Relaxed structures: Bi4As2Se3

In Bi4As2Se3, one As atom in 8 was replaced by Si, Ge or Sn. All runs used one cell of 36 atoms, in which the atoms and the lattice relaxed.

Bi4As2Se3 (P-3m1), relaxed in r2SCAN+D3(BJ) (VASP):
{"group": "P-3m1", "cell": {"a": 4.169, "c": 16.682}, "sites": [["As", "2d", "1/3", "2/3", 0.7902], ["Bi", "2c", 0, 0, 0.3269], ["Bi", "2d", "1/3", "2/3", 0.1156], ["Se", "1a", 0, 0, 0], ["Se", "2d", "1/3", "2/3", 0.4184]]}

Bi4As2Se3 (P-3m1), relaxed in vdW-DF3-opt2 (Quantum ESPRESSO):
{"group": "P-3m1", "cell": {"a": 4.195, "c": 16.531}, "sites": [["As", "2d", "1/3", "2/3", 0.7869], ["Bi", "2c", 0, 0, 0.3311], ["Bi", "2d", "1/3", "2/3", 0.1167], ["Se", "1a", 0, 0, 0], ["Se", "2d", "1/3", "2/3", 0.425]]}

Si substituting for As in Bi4As2Se3 (P-3m1), 1 in 8, relaxed in r2SCAN+D3(BJ) (VASP):
{"group": "P3m1", "cell": {"a": 8.296, "c": 16.611}, "sites": [["As", "1c", "2/3", "1/3", 0.2125], ["As", "3d", 0.1672, 0.3345, 0.2127], ["As", "3d", 0.5007, 0.0014, 0.7883], ["Bi", "1a", 0, 0, 0.1196], ["Bi", "1b", "1/3", "2/3", 0.332], ["Bi", "1b", "1/3", "2/3", 0.6714], ["Bi", "1c", "2/3", "1/3", 0.8864], ["Bi", "3d", 0.0023, 0.5012, 0.1143], ["Bi", "3d", 0.1627, 0.3254, 0.8787], ["Bi", "3d", 0.3288, 0.1644, 0.672], ["Bi", "3d", 0.3352, 0.1676, 0.3273], ["Se", "1a", 0, 0, 0.421], ["Se", "1b", "1/3", "2/3", 0.006], ["Se", "1c", "2/3", "1/3", 0.5784], ["Se", "3d", 0.1668, 0.3337, 0.5775], ["Se", "3d", 0.3342, 0.1671, 0.0008], ["Se", "3d", 0.5006, 0.0011, 0.4235], ["Si", "1a", 0, 0, 0.7875]]}

Si substituting for As in Bi4As2Se3 (P-3m1), 1 in 8, relaxed in rev-vdW-DF2 (VASP):
{"group": "P3m1", "cell": {"a": 8.362, "c": 16.53}, "sites": [["As", "1c", "2/3", "1/3", 0.2143], ["As", "3d", 0.1674, 0.3348, 0.2153], ["As", "3d", 0.5007, 0.0014, 0.786], ["Bi", "1a", 0, 0, 0.1201], ["Bi", "1b", "1/3", "2/3", 0.3349], ["Bi", "1b", "1/3", "2/3", 0.6681], ["Bi", "1c", "2/3", "1/3", 0.8852], ["Bi", "3d", 0.0026, 0.5013, 0.115], ["Bi", "3d", 0.1626, 0.3252, 0.8782], ["Bi", "3d", 0.3287, 0.1643, 0.6691], ["Bi", "3d", 0.3352, 0.1676, 0.3305], ["Se", "1a", 0, 0, 0.4263], ["Se", "1b", "1/3", "2/3", 0.0044], ["Se", "1c", "2/3", "1/3", 0.5737], ["Se", "3d", 0.1668, 0.3337, 0.5722], ["Se", "3d", 0.3335, 0.1668, 0.0009], ["Se", "3d", 0.5007, 0.0014, 0.4288], ["Si", "1a", 0, 0, 0.7851]]}

Si substituting for As in Bi4As2Se3 (P-3m1), 1 in 8, relaxed in vdW-DF3-opt2 (Quantum ESPRESSO):
{"group": "P3m1", "cell": {"a": 8.351, "c": 16.495}, "sites": [["As", "1c", "2/3", "1/3", 0.2144], ["As", "3d", 0.1674, 0.3348, 0.2154], ["As", "3d", 0.5007, 0.0014, 0.7858], ["Bi", "1a", 0, 0, 0.1202], ["Bi", "1b", "1/3", "2/3", 0.3352], ["Bi", "1b", "1/3", "2/3", 0.6678], ["Bi", "1c", "2/3", "1/3", 0.8852], ["Bi", "3d", 0.0026, 0.5013, 0.115], ["Bi", "3d", 0.1626, 0.3252, 0.8782], ["Bi", "3d", 0.3286, 0.1643, 0.6688], ["Bi", "3d", 0.3353, 0.1677, 0.3307], ["Se", "1a", 0, 0, 0.4265], ["Se", "1b", "1/3", "2/3", 0.0045], ["Se", "1c", "2/3", "1/3", 0.5735], ["Se", "3d", 0.1668, 0.3337, 0.5719], ["Se", "3d", 0.3336, 0.1668, 0.0009], ["Se", "3d", 0.5007, 0.0014, 0.4291], ["Si", "1a", 0, 0, 0.785]]}

Ge substituting for As in Bi4As2Se3 (P-3m1), 1 in 8, relaxed in r2SCAN+D3(BJ) (VASP):
{"group": "P3m1", "cell": {"a": 8.307, "c": 16.612}, "sites": [["As", "1c", "2/3", "1/3", 0.2125], ["As", "3d", 0.1672, 0.3343, 0.2127], ["As", "3d", 0.5006, 0.0012, 0.7886], ["Bi", "1a", 0, 0, 0.1195], ["Bi", "1b", "1/3", "2/3", 0.3316], ["Bi", "1b", "1/3", "2/3", 0.6715], ["Bi", "1c", "2/3", "1/3", 0.8865], ["Bi", "3d", 0.0017, 0.5009, 0.1146], ["Bi", "3d", 0.1643, 0.3287, 0.8797], ["Bi", "3d", 0.3305, 0.1653, 0.6712], ["Bi", "3d", 0.3347, 0.1674, 0.3272], ["Ge", "1a", 0, 0, 0.7871], ["Se", "1a", 0, 0, 0.4209], ["Se", "1b", "1/3", "2/3", 0.0061], ["Se", "1c", "2/3", "1/3", 0.5773], ["Se", "3d", 0.1671, 0.3341, 0.5774], ["Se", "3d", 0.3346, 0.1673, 0.0011], ["Se", "3d", 0.5006, 0.0011, 0.4231]]}

Ge substituting for As in Bi4As2Se3 (P-3m1), 1 in 8, relaxed in rev-vdW-DF2 (VASP):
{"group": "P3m1", "cell": {"a": 8.372, "c": 16.536}, "sites": [["As", "1c", "2/3", "1/3", 0.2145], ["As", "3d", 0.1673, 0.3346, 0.2154], ["As", "3d", 0.5005, 0.0011, 0.7861], ["Bi", "1a", 0, 0, 0.12], ["Bi", "1b", "1/3", "2/3", 0.3345], ["Bi", "1b", "1/3", "2/3", 0.6679], ["Bi", "1c", "2/3", "1/3", 0.885], ["Bi", "3d", 0.0018, 0.5009, 0.1154], ["Bi", "3d", 0.1643, 0.3286, 0.8793], ["Bi", "3d", 0.3306, 0.1653, 0.6681], ["Bi", "3d", 0.3348, 0.1674, 0.3305], ["Ge", "1a", 0, 0, 0.7847], ["Se", "1a", 0, 0, 0.4263], ["Se", "1b", "1/3", "2/3", 0.0048], ["Se", "1c", "2/3", "1/3", 0.5724], ["Se", "3d", 0.1671, 0.3341, 0.572], ["Se", "3d", 0.334, 0.167, 0.0013], ["Se", "3d", 0.5007, 0.0014, 0.4284]]}

Ge substituting for As in Bi4As2Se3 (P-3m1), 1 in 8, relaxed in vdW-DF3-opt2 (Quantum ESPRESSO):
{"group": "P3m1", "cell": {"a": 8.36, "c": 16.502}, "sites": [["As", "1c", "2/3", "1/3", 0.2145], ["As", "3d", 0.1673, 0.3347, 0.2155], ["As", "3d", 0.5005, 0.001, 0.786], ["Bi", "1a", 0, 0, 0.1201], ["Bi", "1b", "1/3", "2/3", 0.3348], ["Bi", "1b", "1/3", "2/3", 0.6678], ["Bi", "1c", "2/3", "1/3", 0.885], ["Bi", "3d", 0.0019, 0.501, 0.1154], ["Bi", "3d", 0.1641, 0.3283, 0.8792], ["Bi", "3d", 0.3305, 0.1652, 0.668], ["Bi", "3d", 0.3348, 0.1674, 0.3307], ["Ge", "1a", 0, 0, 0.7845], ["Se", "1a", 0, 0, 0.4265], ["Se", "1b", "1/3", "2/3", 0.0047], ["Se", "1c", "2/3", "1/3", 0.5723], ["Se", "3d", 0.167, 0.3341, 0.5718], ["Se", "3d", 0.334, 0.167, 0.0013], ["Se", "3d", 0.5007, 0.0014, 0.4287]]}

Sn substituting for As in Bi4As2Se3 (P-3m1), 1 in 8, relaxed in r2SCAN+D3(BJ) (VASP):
{"group": "P3m1", "cell": {"a": 8.342, "c": 16.652}, "sites": [["As", "1c", "2/3", "1/3", 0.2139], ["As", "3d", 0.1666, 0.3331, 0.2129], ["As", "3d", 0.5008, 0.0015, 0.7889], ["Bi", "1a", 0, 0, 0.1199], ["Bi", "1b", "1/3", "2/3", 0.331], ["Bi", "1b", "1/3", "2/3", 0.6735], ["Bi", "1c", "2/3", "1/3", 0.8879], ["Bi", "3d", 0.1704, 0.3409, 0.8825], ["Bi", "3d", 0.3338, 0.1669, 0.3271], ["Bi", "3d", 0.335, 0.1675, 0.6669], ["Bi", "3d", 0.5002, 0.0005, 0.116], ["Se", "1a", 0, 0, 0.4205], ["Se", "1b", "1/3", "2/3", 0.011], ["Se", "1c", "2/3", "1/3", 0.5709], ["Se", "3d", 0.1683, 0.3365, 0.577], ["Se", "3d", 0.3364, 0.1682, 0.0018], ["Se", "3d", 0.5, 0.0001, 0.4219], ["Sn", "1a", 0, 0, 0.7868]]}

Sn substituting for As in Bi4As2Se3 (P-3m1), 1 in 8, relaxed in rev-vdW-DF2 (VASP):
{"group": "P3m1", "cell": {"a": 8.414, "c": 16.552}, "sites": [["As", "1c", "2/3", "1/3", 0.2165], ["As", "3d", 0.1664, 0.3328, 0.2154], ["As", "3d", 0.5004, 0.0008, 0.7866], ["Bi", "1a", 0, 0, 0.1194], ["Bi", "1b", "1/3", "2/3", 0.3329], ["Bi", "1b", "1/3", "2/3", 0.6696], ["Bi", "1c", "2/3", "1/3", 0.8855], ["Bi", "3d", 0.1705, 0.341, 0.8828], ["Bi", "3d", 0.3334, 0.1667, 0.3308], ["Bi", "3d", 0.3349, 0.1675, 0.6634], ["Bi", "3d", 0.5006, 0.0011, 0.1171], ["Se", "1a", 0, 0, 0.4261], ["Se", "1b", "1/3", "2/3", 0.0099], ["Se", "1c", "2/3", "1/3", 0.5656], ["Se", "3d", 0.001, 0.5005, 0.4271], ["Se", "3d", 0.1681, 0.3362, 0.5716], ["Se", "3d", 0.3354, 0.1677, 0.0017], ["Sn", "1a", 0, 0, 0.7848]]}

Sn substituting for As in Bi4As2Se3 (P-3m1), 1 in 8, relaxed in vdW-DF3-opt2 (Quantum ESPRESSO):
{"group": "P3m1", "cell": {"a": 8.403, "c": 16.518}, "sites": [["As", "1c", "2/3", "1/3", 0.2165], ["As", "3d", 0.1664, 0.3329, 0.2155], ["As", "3d", 0.5004, 0.0008, 0.7865], ["Bi", "1a", 0, 0, 0.1196], ["Bi", "1b", "1/3", "2/3", 0.3333], ["Bi", "1b", "1/3", "2/3", 0.6694], ["Bi", "1c", "2/3", "1/3", 0.8856], ["Bi", "3d", 0.1705, 0.341, 0.8827], ["Bi", "3d", 0.3334, 0.1667, 0.331], ["Bi", "3d", 0.3348, 0.1674, 0.6633], ["Bi", "3d", 0.5006, 0.0012, 0.117], ["Se", "1a", 0, 0, 0.4263], ["Se", "1b", "1/3", "2/3", 0.0099], ["Se", "1c", "2/3", "1/3", 0.5656], ["Se", "3d", 0.001, 0.5005, 0.4274], ["Se", "3d", 0.168, 0.3361, 0.5714], ["Se", "3d", 0.3354, 0.1677, 0.0017], ["Sn", "1a", 0, 0, 0.7847]]}
